Relaxed structures: Ge11Si

In Ge11Si, every Si atom was replaced by C or Sn. Each began in the structure of Ge11Si, and the atoms and the lattice relaxed within its symmetry.

Ge11Si (Cm), relaxed in r2SCAN (VASP):
{"group": "Cm", "cell": {"a": 17.412, "b": 3.999, "c": 7.998, "beta": 103.28}, "sites": [["Ge", "2a", 0.0819, 0, 0.7947], ["Ge", "2a", 0.0823, 0, 0.2874], ["Ge", "2a", 0.1658, 0.5, 0.8343], ["Ge", "2a", 0.1665, 0.5, 0.3319], ["Ge", "2a", 0.2493, 0.5, 0.6256], ["Ge", "2a", 0.2507, 0.5, 0.1245], ["Ge", "2a", 0.3334, 0, 0.6681], ["Ge", "2a", 0.3343, 0, 0.1657], ["Ge", "2a", 0.4164, 0, 0.4585], ["Ge", "2a", 0.4194, 0, 0.9594], ["Ge", "2a", 0.5, 0.5, 0.5], ["Si", "2a", 0, 0, 0.9999]]}

Ge11C (Cm), relaxed in r2SCAN (VASP):
{"group": "Cm", "cell": {"a": 16.931, "b": 3.892, "c": 7.791, "beta": 103.23}, "sites": [["C", "2a", 0.0025, 0, 0.0001], ["Ge", "2a", 0.0006, 0, 0.5019], ["Ge", "2a", 0.073, 0, 0.8191], ["Ge", "2a", 0.0744, 0, 0.2539], ["Ge", "2a", 0.1598, 0.5, 0.8421], ["Ge", "2a", 0.1644, 0.5, 0.318], ["Ge", "2a", 0.2433, 0.5, 0.6268], ["Ge", "2a", 0.2561, 0.5, 0.1197], ["Ge", "2a", 0.3336, 0, 0.6785], ["Ge", "2a", 0.342, 0, 0.1618], ["Ge", "2a", 0.4147, 0, 0.4619], ["Ge", "2a", 0.4358, 0, 0.9663]]}

Ge11C (Cm), relaxed in PBEsol (GPAW):
{"group": "Cm", "cell": {"a": 16.954, "b": 3.894, "c": 7.794, "beta": 103.24}, "sites": [["C", "2a", 0.0015, 0, 0.9996], ["Ge", "2a", 0.001, 0, 0.5017], ["Ge", "2a", 0.0723, 0, 0.8199], ["Ge", "2a", 0.0738, 0, 0.252], ["Ge", "2a", 0.1592, 0.5, 0.8419], ["Ge", "2a", 0.1643, 0.5, 0.3171], ["Ge", "2a", 0.2429, 0.5, 0.6267], ["Ge", "2a", 0.2565, 0.5, 0.1192], ["Ge", "2a", 0.3337, 0, 0.6814], ["Ge", "2a", 0.3428, 0, 0.1605], ["Ge", "2a", 0.4142, 0, 0.4626], ["Ge", "2a", 0.4378, 0, 0.9673]]}
